Relaxed structures: Ba2ZrTiO6

In Ba2ZrTiO6, every Ti atom was replaced by Nb, Sn, Hf or Pb. Each began in the structure of Ba2ZrTiO6, and the atoms and the lattice relaxed within its symmetry.

Ba2ZrNbO6 (P4/mmm), relaxed in PBEsol:
{"group": "P4/mmm", "cell": {"a": 5.835, "c": 4.129}, "sites": [["Ba", "2f", 0, 0.5, 0], ["Nb", "1d", 0.5, 0.5, 0.5], ["O", "1a", 0, 0, 0], ["O", "1c", 0.5, 0.5, 0], ["O", "4k", 0.2552, 0.2552, 0.5], ["Zr", "1b", 0, 0, 0.5]]}

Ba2ZrPbO6 (P4/mmm), held on the lattice of Ba2ZrTiO6, relaxed in PBEsol:
{"group": "P4/mmm", "cell": {"a": 5.73, "c": 4.168}, "sites": [["Ba", "2f", 0, 0.5, 0], ["O", "1a", 0, 0, 0], ["O", "1c", 0.5, 0.5, 0], ["O", "4k", 0.2459, 0.2459, 0.5], ["Pb", "1d", 0.5, 0.5, 0.5], ["Zr", "1b", 0, 0, 0.5]]}
